Relaxed structures: VMn2Al

The amount of Ga in VMn2Al was varied, by putting it in place of one Al atom in cells of 32 and 16 atoms. In each cell the atoms and the lattice relaxed.

Ga substituting for Al in VMn2Al (Fm-3m), 12.5% Ga, spin-polarized, relaxed in PBEsol (Quantum ESPRESSO) (doubtful):
{"group": "Fm-3m", "cell": {"a": 11.479}, "sites": [["Al", "4b", 0, 0, 0.5], ["Al", "24d", 0, 0.25, 0.25], ["Ga", "4a", 0, 0, 0], ["Mn", "32f", 0.125, 0.125, 0.375], ["Mn", "32f", 0.1253, 0.1253, 0.1253], ["V", "8c", 0.25, 0.25, 0.25], ["V", "24e", 0, 0, 0.25]]}

Ga substituting for Al in VMn2Al (Fm-3m), 25% Ga, spin-polarized, relaxed in PBEsol (Quantum ESPRESSO) (doubtful):
{"group": "Pm-3m", "cell": {"a": 5.738}, "sites": [["Al", "3c", 0, 0.5, 0.5], ["Ga", "1a", 0, 0, 0], ["Mn", "8g", 0.2506, 0.2506, 0.2506], ["V", "1b", 0.5, 0.5, 0.5], ["V", "3d", 0, 0, 0.5]]}
